Relaxed structures: InAl6P7

In InAl6P7, one P atom in 14 (site 1 of 4) was replaced by C or Si. All runs used one cell of 28 atoms, in which the atoms and the lattice relaxed.

InAl6P7 (I-4m2), relaxed in HSE06:
{"group": "I-4m2", "cell": {"a": 3.912, "c": 38.775}, "sites": [["Al", "4e", 0, 0, 0.0752], ["Al", "4e", 0, 0, 0.2151], ["Al", "4e", 0, 0, 0.3548], ["In", "2b", 0, 0, 0.5], ["P", "2d", 0, 0.5, 0.75], ["P", "4f", 0, 0.5, 0.0408], ["P", "4f", 0, 0.5, 0.1801], ["P", "4f", 0, 0.5, 0.6102]]}

C substituting for P (site 1 of 4) in InAl6P7 (I-4m2), 1 in 14, relaxed in r2SCAN:
28
Lattice="3.8541 -3.8724 0 3.8541 3.8724 0 1.9271 1.9362 19.1762" pbc="T T T"
In 5.781 -1.893 0.143
In 5.782 1.893 0.143
P 3.854 -1.936 1.764
P 3.854 1.936 1.763
Al 3.604 0 3.15
Al 4.104 3.872 3.15
C 1.927 0 4.244
P 5.781 0 4.235
Al 1.927 1.692 5.331
Al 5.781 2.181 5.331
P 3.854 -1.936 6.739
P 3.854 1.936 6.74
Al 3.892 0 8.09
Al 7.67 0 8.09
P 1.927 0 9.453
P 5.781 0 9.513
Al 1.929 1.92 10.846
Al 5.779 1.952 10.846
P 3.854 1.936 12.235
P 7.708 1.936 12.227
Al 3.858 -0.004 13.595
Al 7.704 0.004 13.595
P 5.781 0 14.982
P 5.781 3.872 14.975
Al 1.945 1.934 16.347
Al 5.763 1.938 16.347
P 3.854 1.936 17.742
P 7.708 1.936 17.675

C substituting for P (site 1 of 4) in InAl6P7 (I-4m2), 1 in 14, relaxed in PBEsol:
28
Lattice="3.8472 -3.8654 0 3.8473 3.8654 0 1.9236 1.9327 19.1165" pbc="T T T"
In 5.77 -1.887 0.15
In 5.772 1.887 0.15
P 3.847 -1.933 1.759
P 3.847 1.933 1.758
Al 3.6 0 3.141
Al 4.095 3.865 3.141
C 1.924 0 4.226
P 5.771 0 4.218
Al 1.924 1.689 5.305
Al 5.771 2.177 5.305
P 3.847 -1.933 6.708
P 3.847 1.933 6.708
Al 3.888 -0.001 8.058
Al 7.654 0.001 8.058
P 1.924 0 9.415
P 5.771 0 9.483
Al 1.926 1.914 10.81
Al 5.768 1.952 10.81
P 3.847 1.933 12.198
P 7.695 1.933 12.188
Al 3.852 -0.005 13.555
Al 7.689 0.005 13.555
P 5.771 0 14.942
P 5.771 3.865 14.933
Al 1.945 1.93 16.304
Al 5.75 1.935 16.304
P 7.695 1.933 17.629
P 3.847 1.933 17.703

C substituting for P (site 1 of 4) in InAl6P7 (I-4m2), 1 in 14, relaxed in HSE06:
28
Lattice="3.8629 -3.8748 0 3.866 3.8778 0 1.933 1.9389 19.0691" pbc="T T T"
In 5.796 -1.894 0.153
In 5.798 1.898 0.153
P 3.864 -1.937 1.762
P 3.865 1.94 1.763
Al 3.608 0.001 3.137
Al 4.123 3.878 3.137
C 1.932 0.001 4.218
P 5.797 0.002 4.207
Al 1.933 1.686 5.295
Al 5.798 2.193 5.295
P 3.864 -1.937 6.687
P 3.865 1.94 6.686
Al 3.902 0.001 8.037
Al 7.691 0.003 8.037
P 1.932 0.001 9.39
P 5.797 0.002 9.451
Al 1.935 1.923 10.781
Al 5.795 1.957 10.781
P 3.865 1.94 12.163
P 7.73 1.941 12.155
Al 3.869 -0.003 13.521
Al 7.725 0.008 13.521
P 5.797 0.002 14.902
P 5.798 3.879 14.895
Al 1.951 1.937 16.264
Al 5.779 1.942 16.264
P 7.73 1.941 17.587
P 3.865 1.94 17.654

Si substituting for P (site 1 of 4) in InAl6P7 (I-4m2), 1 in 14, relaxed in r2SCAN:
28
Lattice="3.9051 -3.9016 0 3.9052 3.9017 0 1.9526 1.9508 19.7037" pbc="T T T"
P 3.905 -1.951 1.537
P 3.905 1.951 1.537
Al 3.927 0 2.891
Al 7.788 0 2.891
Si 1.953 0 4.332
P 5.858 0 4.34
Al 5.858 -1.934 5.807
Al 5.858 1.934 5.807
P 3.905 -1.951 7.176
P 3.905 1.951 7.176
Al 3.892 0 8.541
Al 3.918 3.901 8.541
P 5.858 0 9.89
P 5.858 3.902 9.913
Al 5.857 -1.946 11.261
Al 5.859 1.946 11.261
P 3.905 1.951 12.62
P 7.81 1.951 12.624
Al 3.903 0.002 13.981
Al 3.907 3.9 13.981
P 5.858 0 15.341
P 5.858 3.902 15.343
Al 5.851 -1.95 16.703
Al 5.865 1.95 16.703
P 3.905 1.951 18.026
P 7.81 1.951 18.057
In 3.905 0.018 19.638
In 3.905 3.884 19.638

Si substituting for P (site 1 of 4) in InAl6P7 (I-4m2), 1 in 14, relaxed in PBEsol:
28
Lattice="3.8952 -3.8931 0 3.8952 3.8931 0 1.9476 1.9465 19.6663" pbc="T T T"
P 3.895 -1.947 1.528
P 3.895 1.947 1.529
Al 3.917 0 2.882
Al 7.768 0 2.882
Si 1.948 0 4.322
P 5.843 0 4.328
Al 5.843 -1.928 5.791
Al 5.843 1.928 5.791
P 3.895 -1.947 7.16
P 3.895 1.947 7.159
Al 3.879 0 8.522
Al 3.911 3.893 8.522
P 5.843 0 9.868
P 5.843 3.893 9.897
Al 5.841 -1.94 11.24
Al 5.844 1.94 11.24
P 3.895 1.947 12.597
P 7.79 1.947 12.602
Al 3.893 0.003 13.957
Al 3.898 3.89 13.957
P 5.843 0 15.315
P 5.843 3.893 15.319
Al 5.834 -1.945 16.676
Al 5.852 1.945 16.676
P 3.895 1.947 17.997
P 7.79 1.947 18.033
In 3.895 0.02 19.601
In 3.896 3.873 19.601

Si substituting for P (site 1 of 4) in InAl6P7 (I-4m2), 1 in 14, relaxed in HSE06:
28
Lattice="3.8947 -3.9145 0 3.8946 3.9144 0 1.9473 1.9572 19.6543" pbc="T T T"
P 3.895 -1.957 1.541
P 3.895 1.957 1.541
Al 3.919 0 2.882
Al 7.765 0 2.882
Si 1.947 0 4.349
P 5.842 0 4.342
Al 5.842 -1.935 5.784
Al 5.842 1.935 5.784
P 3.895 -1.957 7.159
P 3.895 1.957 7.158
Al 3.879 0 8.511
Al 3.91 3.914 8.511
P 5.842 0 9.862
P 5.842 3.914 9.89
Al 5.841 -1.951 11.226
Al 5.843 1.951 11.226
P 3.895 1.957 12.589
P 7.789 1.957 12.592
Al 3.893 0.002 13.941
Al 3.897 3.912 13.941
P 5.842 0 15.305
P 5.842 3.914 15.308
Al 5.835 -1.956 16.658
Al 5.848 1.956 16.658
P 3.895 1.957 17.989
P 7.789 1.957 18.018
In 3.894 0.016 19.584
In 3.895 3.898 19.584
